Crystal record: NbFe2Al (P4/mmm)

NbFe2Al was derived from VFe2Al (P4/mmm) by replacing V by Nb.

Method
We optimised the atoms and lattice with plane-wave r2SCAN in our DFT code, keeping the symmetry. For comparison we relaxed it with the hybrid HSE06 (our DFT code), PBEsol (our DFT code) and the machine-learned potential PET-OMat-S.

Computing times, on virtual CPUs of a shared Intel Xeon server
Method | k-points | One run
r2SCAN (our DFT code) | 14×14×7 | 93 s on 1 CPU
r2SCAN (VASP) | 14×14×7 | not given
PBEsol (our DFT code) | 14×14×7 | 61 s on 1 CPU
TPSS (VASP) | 14×14×7 | not given
MGGAC (VASP) | 14×14×7 | not given
HSE06 (our DFT code) | 13×13×7 | 1.9 min on 6 CPUs
RPA@PBEsol (VASP) | n/a | not given
PET-OMat-S | n/a | under 1 s on 1 CPU
One run is the wall time to compute the 4-atom cell from scratch, at fixed geometry with those k-points, plus any analysis of its bands, orbitals and charges, which differs between methods. The RPA's time for a cell covers about twenty starts of its program, on the primitive cell and several k-meshes, which count as one run.

The properties listed below are for a state with no moment on Fe. The Fermi velocity is from interpolated bands, which at times puts it 10 to 20% too low. HSE06 tends to make a metal's bands too wide and its moments too large, so a GGA is often nearer to measurement. The density of states is a broadened average over interpolated bands, and can be 20% or more from the value at the Fermi level itself.

Structure
The crystal is tetragonal, P4/mmm (No. 123), with a = 2.977 Å, c = 5.797 Å. Its sites are Al 1c (1/2, 1/2, 0); Nb 1d (1/2, 1/2, 1/2); Fe 2g (0, 0, 0.248).

Properties
Property | Method and value
Formation energy (eV/atom) | r2SCAN gives −0.078, HSE06 gives 0.189, PBEsol gives −0.322, PET-OMat-S gives −0.264
Volume per atom (Å³) | r2SCAN gives 12.84, HSE06 gives 12.73, PBEsol gives 12.67, PET-OMat-S gives 13.13
Bulk modulus (GPa) | HSE06 gives 216, PBEsol gives 213, PET-OMat-S gives 195
Density of states at E_F (states/eV per atom) | r2SCAN gives 0.46, HSE06 gives 0.14, PBEsol gives 0.51
Shear modulus (GPa) | HSE06 gives 149, PBEsol gives 109, PET-OMat-S gives 96
Debye temperature from elasticity (K) | HSE06 gives 627, PBEsol gives 539, PET-OMat-S gives 510
Highest phonon at Γ (cm⁻¹) | r2SCAN gives 400, HSE06 gives 409, PBEsol gives 395, PET-OMat-S gives 380
Mean Fermi velocity (10⁵ m/s) | r2SCAN gives 1.9, PBEsol gives 1.8

It has no band gap in r2SCAN, and the states at the Fermi level are mainly Fe d. It has none in HSE06 either.

Stability
At 0 K, r2SCAN finds no imaginary vibration at the zone centre. The RPA's numerical error is about 5 meV per atom in a crystal with a clear gap and 15 in one without (40 in a magnetic metal), or at times three times that, so it doesn't resolve smaller differences. Its formation energies count from magnetic elements whose own energies can be 0.1 to 0.2 eV per atom off. In RPA@PBEsol (VASP), at the r2SCAN geometry and so with some strain energy, this crystal's formation energy from the elements is −0.230 eV/atom.